Relaxed structures: Ba5Bi2P

One point defect at a time was put into Ba5Bi2P: Bi-on-P antisite; Ba vacancy (13-fold site); Bi vacancy. The perfect cell has 32 atoms. Its lattice was held, and the atoms relaxed.

Ba5Bi2P (P-1), relaxed in r2SCAN:
{"group": "P-1", "cell": {"a": 8.128, "b": 9.285, "c": 10.352, "alpha": 94.36, "beta": 113.11, "gamma": 90.0}, "sites": [["Ba", "2i", 0.0754, 0.2499, 0.0001], ["Ba", "2i", 0.1525, 0.8045, 0.4416], ["Ba", "2i", 0.2748, 0.5736, 0.8124], ["Ba", "2i", 0.2892, 0.3045, 0.4415], ["Ba", "2i", 0.4623, 0.9265, 0.1876], ["Bi", "2i", 0.1153, 0.9343, 0.7988], ["Bi", "2i", 0.3163, 0.5658, 0.2009], ["P", "1f", 0.5, 0, 0.5], ["P", "1g", 0, 0.5, 0.5]]}

Ba5Bi2P (P-1), relaxed in PBEsol:
{"group": "P-1", "cell": {"a": 7.831, "b": 9.213, "c": 10.218, "alpha": 94.85, "beta": 112.53, "gamma": 90.0}, "sites": [["Ba", "2i", 0.0824, 0.2499, 0.0001], ["Ba", "2i", 0.1457, 0.8053, 0.4413], ["Ba", "2i", 0.2697, 0.5725, 0.812], ["Ba", "2i", 0.2957, 0.3053, 0.4412], ["Ba", "2i", 0.4577, 0.9276, 0.188], ["Bi", "2i", 0.1105, 0.9315, 0.7982], ["Bi", "2i", 0.3121, 0.5686, 0.2016], ["P", "1f", 0.5, 0, 0.5], ["P", "1g", 0, 0.5, 0.5]]}

A neutral Bi-on-P antisite in Ba5Bi2P (P-1), 32-atom cell, relaxed in r2SCAN:
32
Lattice="9.5214 -4.064 -0.0025 -0.7653 8.1281 9.2532 -0.7653 -8.1281 9.2532" pbc="T T T"
Ba 5.178 -3.466 1.762
Ba -0.037 0.649 2.233
Ba 4.009 0.582 3.037
Bi 7.285 -5.704 3.93
Ba 1.415 -2.835 3.981
P 4.378 -2.032 4.625
Ba 7.341 -1.229 5.27
Bi 1.471 1.64 5.32
Ba 4.747 -4.646 6.213
Ba 8.793 -4.714 7.018
Ba 3.578 -0.598 7.488
Ba 0.897 -4.883 8.414
Bi 6.927 -10.581 8.568
Ba 1.061 2.844 8.625
Bi 6.883 -2.156 8.688
Bi 3.995 -6.096 9.252
P 3.995 2.032 9.252
Bi 1.108 6.22 9.816
Bi 1.063 -1.611 9.936
Ba 6.93 1.22 9.879
Ba 7.094 -7.309 10.09
Ba 4.418 -3.299 11.104
Ba 8.423 -3.506 11.634
Ba 3.185 0.575 12.061
Ba 0.711 -3.147 13.157
Bi 6.526 -5.952 13.393
P 3.613 -2.032 13.879
Bi 0.699 1.888 14.364
Ba 6.515 -0.917 14.6
Ba 4.041 -4.639 15.696
Ba -1.197 -0.558 16.123
Ba 2.808 -0.765 16.653

A neutral Bi-on-P antisite in Ba5Bi2P (P-1), 32-atom cell, relaxed in PBEsol:
32
Lattice="9.4383 -3.9153 -0.0447 -0.7996 7.8305 9.1782 -0.7996 -7.8305 9.1782" pbc="T T T"
Ba 5.12 -3.288 1.726
Ba -0.093 0.647 2.246
Ba 3.907 0.598 2.98
Bi 7.218 -5.513 3.865
Ba 1.395 -2.779 3.941
P 4.319 -1.958 4.567
Ba 7.244 -1.136 5.192
Bi 1.421 1.598 5.268
Ba 4.731 -4.513 6.153
Ba 8.732 -4.562 6.888
Ba 3.519 -0.628 7.407
Ba 0.855 -4.778 8.353
Bi 6.81 -10.195 8.479
Bi 6.78 -2.149 8.508
Ba 1.014 2.759 8.543
Bi 3.92 -5.873 9.156
P 3.92 1.958 9.156
Bi 1.029 -1.551 9.832
Ba 6.826 1.156 9.769
Bi 1.059 6.064 9.804
Ba 6.984 -6.968 9.958
Ba 4.383 -3.141 11.004
Ba 8.352 -3.28 11.458
Ba 3.11 0.612 11.953
Ba 0.653 -2.929 13.061
Bi 6.392 -5.621 13.159
P 3.52 -1.958 13.745
Bi 0.647 1.705 14.331
Ba 6.387 -0.987 14.429
Ba 3.93 -4.527 15.537
Ba -1.312 -0.635 16.032
Ba 2.657 -0.774 16.486

A neutral Ba vacancy (13-fold site) in Ba5Bi2P (P-1), 32-atom cell, relaxed in r2SCAN:
31
Lattice="9.5214 -4.064 -0.0025 -0.7653 8.1281 9.2532 -0.7653 -8.1281 9.2532" pbc="T T T"
Ba 5.295 -3.575 1.727
Ba 3.528 0.468 2.723
Ba 1.279 -3.037 3.718
Bi 7.049 -5.884 4.177
P 4.184 -2.086 4.487
Ba 7.225 -1.377 4.985
Bi 1.444 1.955 5.228
Ba 4.528 -4.589 6.423
Ba -0.547 -0.565 6.756
Ba 3.622 -0.554 7.358
Bi 6.806 -2.435 8.49
Bi 6.712 -10.08 8.658
Ba 0.801 -5.145 8.727
Ba 1.05 2.723 8.653
P 4.096 1.947 9.237
P 3.724 -6.021 9.331
Bi 1.077 6.083 9.592
Bi 0.982 -1.681 9.793
Ba 6.676 -6.769 9.908
Ba 6.926 0.916 10.104
Ba 4.224 -3.41 11.048
Ba 8.386 -3.431 11.61
Ba 3.111 0.631 12.119
Ba 0.541 -2.825 13.268
Bi 6.379 -5.927 13.406
P 3.458 -1.991 13.859
Ba 6.4 -1.099 14.497
Bi 0.505 1.744 14.593
Ba 3.829 -4.578 15.656
Ba 7.883 -4.552 16.406
Ba 2.711 -0.489 16.702

A neutral Ba vacancy (13-fold site) in Ba5Bi2P (P-1), 32-atom cell, relaxed in PBEsol:
31
Lattice="9.4383 -3.9153 -0.0447 -0.7996 7.8305 9.1782 -0.7996 -7.8305 9.1782" pbc="T T T"
Ba 5.205 -3.394 1.671
Ba 3.562 0.514 2.701
Ba 1.253 -2.794 3.724
Bi 6.965 -5.599 4.056
P 4.154 -2.011 4.433
Ba 7.161 -1.393 4.912
Bi 1.412 1.796 5.197
Ba 4.462 -4.469 6.335
Ba -0.586 -0.635 6.743
Ba 3.543 -0.596 7.286
Bi 6.719 -2.372 8.404
Bi 6.616 -9.762 8.513
Ba 0.995 2.564 8.568
Ba 0.751 -4.972 8.653
P 3.999 1.861 9.142
P 3.655 -5.788 9.211
Bi 1.036 5.88 9.56
Ba 6.585 -6.486 9.766
Bi 0.936 -1.568 9.766
Ba 6.809 0.951 9.979
Ba 4.143 -3.237 10.934
Ba 8.246 -3.282 11.483
Ba 3.006 0.662 12.009
Ba 0.479 -2.717 13.15
Bi 6.239 -5.697 13.211
P 3.366 -1.91 13.732
Ba 6.277 -1.063 14.351
Bi 0.419 1.687 14.46
Ba 3.748 -4.449 15.514
Ba 7.754 -4.449 16.192
Ba 2.598 -0.505 16.549

A neutral Bi vacancy in Ba5Bi2P (P-1), 32-atom cell, relaxed in r2SCAN:
31
Lattice="9.5214 -4.064 -0.0025 -0.7653 8.1281 9.2532 -0.7653 -8.1281 9.2532" pbc="T T T"
Ba 5.125 -3.396 1.903
Ba 9.303 -3.355 2.519
Ba 1.412 -2.941 3.953
Bi 7.235 -5.963 4.112
P 4.244 -1.907 4.748
Ba 7.124 -0.746 5.408
Ba 4.715 -4.594 6.395
Ba 8.72 -4.585 7.052
Ba 3.565 -0.537 7.593
Bi 6.928 -10.685 8.615
Ba 1.003 3.271 8.554
Ba 1.168 -5.456 8.701
Bi 6.861 -2.079 8.78
P 4.207 -6.216 9.114
P 3.826 2.149 9.272
Bi 1.077 -1.957 9.697
Ba 6.842 1.404 9.849
Bi 1.116 6.582 9.946
Ba 6.996 -7.332 10.019
Ba 4.41 -3.616 10.991
Ba -0.787 0.557 11.433
Ba 3.296 -7.525 11.967
Ba 3.243 0.524 12.064
Ba 0.75 -3.194 13.114
Bi 6.551 -5.628 13.154
P 3.615 -2.092 13.789
Bi 0.766 1.818 14.434
Ba 6.551 -1.327 14.484
Ba 4.044 -4.628 15.685
Ba -1.188 -0.734 16.083
Ba 2.884 -0.678 16.629

A neutral Bi vacancy in Ba5Bi2P (P-1), 32-atom cell, relaxed in PBEsol:
31
Lattice="9.4383 -3.9153 -0.0447 -0.7996 7.8305 9.1782 -0.7996 -7.8305 9.1782" pbc="T T T"
Ba 5.082 -3.285 1.804
Ba -0.15 0.689 2.429
Bi 7.146 -5.568 3.926
Ba 1.382 -2.95 3.854
P 4.161 -1.875 4.635
Ba 7.048 -0.966 5.227
Ba 4.688 -4.494 6.331
Ba 8.707 -4.595 6.888
Ba 3.52 -0.62 7.487
Bi 6.769 -2.149 8.525
Ba 0.983 2.987 8.485
Bi 6.845 -10.282 8.552
Ba 1.075 -5.095 8.574
P 4.032 -5.919 9.097
P 3.832 2.029 9.09
Ba 6.777 1.255 9.744
Bi 1.045 -1.697 9.771
Bi 1.063 6.287 9.835
Ba 6.856 -6.944 9.863
Ba 4.343 -3.378 10.933
Ba -0.962 0.654 11.43
Ba 3.191 -7.215 11.866
Ba 3.116 0.574 11.917
Bi 6.401 -5.523 13.059
Ba 0.69 -2.892 13.061
P 3.557 -1.955 13.719
Ba 6.43 -1.085 14.447
Bi 0.679 1.629 14.394
Ba 3.997 -4.464 15.519
Ba -1.308 -0.732 16.006
Ba 2.743 -0.636 16.533
